Relaxed structures: LaAlO3

In LaAlO3, one Al atom in 6 (site 2 of 2) was replaced by Mg, Zn or Ge. All runs used one cell of 30 atoms, in which the atoms and the lattice relaxed.

LaAlO3 (Cmcm), relaxed in r2SCAN (VASP):
{"group": "Cmcm", "cell": {"a": 12.291, "b": 7.087, "c": 10.177}, "sites": [["Al", "4c", 0, 0.0943, 0.75], ["Al", "8g", 0.129, 0.2945, 0.25], ["La", "4b", 0, 0.5, 0], ["La", "8e", 0.1708, 0, 0], ["O", "4c", 0, 0.4043, 0.25], ["O", "8f", 0, 0.1885, 0.591], ["O", "8g", 0.1192, 0.0457, 0.25], ["O", "16h", 0.1775, 0.3437, 0.0935]]}

Mg substituting for Al (site 2 of 2) in LaAlO3 (Cmcm), 1 in 6, spin-polarized, relaxed in r2SCAN (VASP):
{"group": "Amm2", "cell": {"a": 10.228, "b": 12.371, "c": 7.04}, "sites": [["Al", "2b", 0.5, 0, 0.0951], ["Al", "4d", 0, 0.1286, 0.292], ["Al", "4e", 0.5, 0.1289, 0.7066], ["La", "4c", 0.2524, 0, 0.5003], ["La", "8f", 0.248, 0.1722, 0.9991], ["Mg", "2a", 0, 0, 0.8855], ["O", "2a", 0, 0, 0.4061], ["O", "2b", 0.5, 0, 0.597], ["O", "4c", 0.1831, 0, 0.8166], ["O", "4c", 0.3424, 0, 0.1931], ["O", "4d", 0, 0.1279, 0.0419], ["O", "4e", 0.5, 0.1185, 0.9567], ["O", "8f", 0.1572, 0.1744, 0.3454], ["O", "8f", 0.3453, 0.1789, 0.6561]]}

Mg substituting for Al (site 2 of 2) in LaAlO3 (Cmcm), 1 in 6, spin-polarized, relaxed in PBEsol (Quantum ESPRESSO):
{"group": "Amm2", "cell": {"a": 10.238, "b": 12.253, "c": 6.99}, "sites": [["Al", "2b", 0.5, 0, 0.0964], ["Al", "4d", 0, 0.1294, 0.2932], ["Al", "4e", 0.5, 0.1299, 0.7054], ["La", "4c", 0.2523, 0, 0.5004], ["La", "8f", 0.2477, 0.1705, 0.9996], ["Mg", "2a", 0, 0, 0.8816], ["O", "2a", 0, 0, 0.4135], ["O", "2b", 0.5, 0, 0.5911], ["O", "4c", 0.1846, 0, 0.8188], ["O", "4c", 0.3408, 0, 0.1913], ["O", "4d", 0, 0.1301, 0.0397], ["O", "4e", 0.5, 0.1213, 0.9587], ["O", "8f", 0.1591, 0.174, 0.3447], ["O", "8f", 0.3433, 0.1785, 0.6564]]}

Zn substituting for Al (site 2 of 2) in LaAlO3 (Cmcm), 1 in 6, spin-polarized, relaxed in r2SCAN (VASP):
{"group": "Amm2", "cell": {"a": 10.193, "b": 12.379, "c": 7.053}, "sites": [["Al", "2b", 0.5, 0, 0.096], ["Al", "4d", 0, 0.1298, 0.2908], ["Al", "4e", 0.5, 0.1283, 0.7072], ["La", "4c", 0.2518, 0, 0.4977], ["La", "8f", 0.2494, 0.1722, 0.0012], ["O", "2a", 0, 0, 0.3958], ["O", "2b", 0.5, 0, 0.597], ["O", "4c", 0.1762, 0, 0.8222], ["O", "4c", 0.3424, 0, 0.1941], ["O", "4d", 0, 0.1331, 0.0387], ["O", "4e", 0.5, 0.1186, 0.9568], ["O", "8f", 0.1576, 0.175, 0.3436], ["O", "8f", 0.3442, 0.1771, 0.6566], ["Zn", "2a", 0, 0, 0.8905]]}

Zn substituting for Al (site 2 of 2) in LaAlO3 (Cmcm), 1 in 6, spin-polarized, relaxed in PBEsol (Quantum ESPRESSO):
{"group": "Amm2", "cell": {"a": 10.184, "b": 12.288, "c": 7.001}, "sites": [["Al", "2b", 0.5, 0, 0.0976], ["Al", "4d", 0, 0.1306, 0.2917], ["Al", "4e", 0.5, 0.1291, 0.7062], ["La", "4c", 0.2512, 0, 0.4988], ["La", "8f", 0.2492, 0.1712, 0.001], ["O", "2a", 0, 0, 0.4017], ["O", "2b", 0.5, 0, 0.5913], ["O", "4c", 0.1766, 0, 0.8227], ["O", "4c", 0.3402, 0, 0.1924], ["O", "4d", 0, 0.1353, 0.0363], ["O", "4e", 0.5, 0.1211, 0.9594], ["O", "8f", 0.1596, 0.1745, 0.343], ["O", "8f", 0.342, 0.1766, 0.6572], ["Zn", "2a", 0, 0, 0.8897]]}

Ge substituting for Al (site 2 of 2) in LaAlO3 (Cmcm), 1 in 6, spin-polarized, relaxed in r2SCAN (VASP):
{"group": "Amm2", "cell": {"a": 10.278, "b": 12.322, "c": 7.038}, "sites": [["Al", "2b", 0.5, 0, 0.0991], ["Al", "4d", 0, 0.1283, 0.2882], ["Al", "4e", 0.5, 0.128, 0.7067], ["Ge", "2a", 0, 0, 0.8709], ["La", "4c", 0.2508, 0, 0.5006], ["La", "8f", 0.2531, 0.1713, 0.0028], ["O", "2a", 0, 0, 0.398], ["O", "2b", 0.5, 0, 0.5956], ["O", "4c", 0.1851, 0, 0.8368], ["O", "4c", 0.3445, 0, 0.1988], ["O", "4d", 0, 0.1172, 0.0346], ["O", "4e", 0.5, 0.119, 0.9576], ["O", "8f", 0.1548, 0.1778, 0.3388], ["O", "8f", 0.3452, 0.1765, 0.6558]]}

Ge substituting for Al (site 2 of 2) in LaAlO3 (Cmcm), 1 in 6, spin-polarized, relaxed in PBEsol (Quantum ESPRESSO):
{"group": "Amm2", "cell": {"a": 10.274, "b": 12.231, "c": 6.997}, "sites": [["Al", "2b", 0.5, 0, 0.0996], ["Al", "4d", 0, 0.129, 0.2901], ["Al", "4e", 0.5, 0.1287, 0.7057], ["Ge", "2a", 0, 0, 0.87], ["La", "4c", 0.251, 0, 0.5008], ["La", "8f", 0.253, 0.1705, 0.003], ["O", "2a", 0, 0, 0.405], ["O", "2b", 0.5, 0, 0.5898], ["O", "4c", 0.1854, 0, 0.8354], ["O", "4c", 0.3425, 0, 0.1964], ["O", "4d", 0, 0.1195, 0.0333], ["O", "4e", 0.5, 0.1216, 0.9597], ["O", "8f", 0.1568, 0.1772, 0.339], ["O", "8f", 0.3432, 0.176, 0.6562]]}
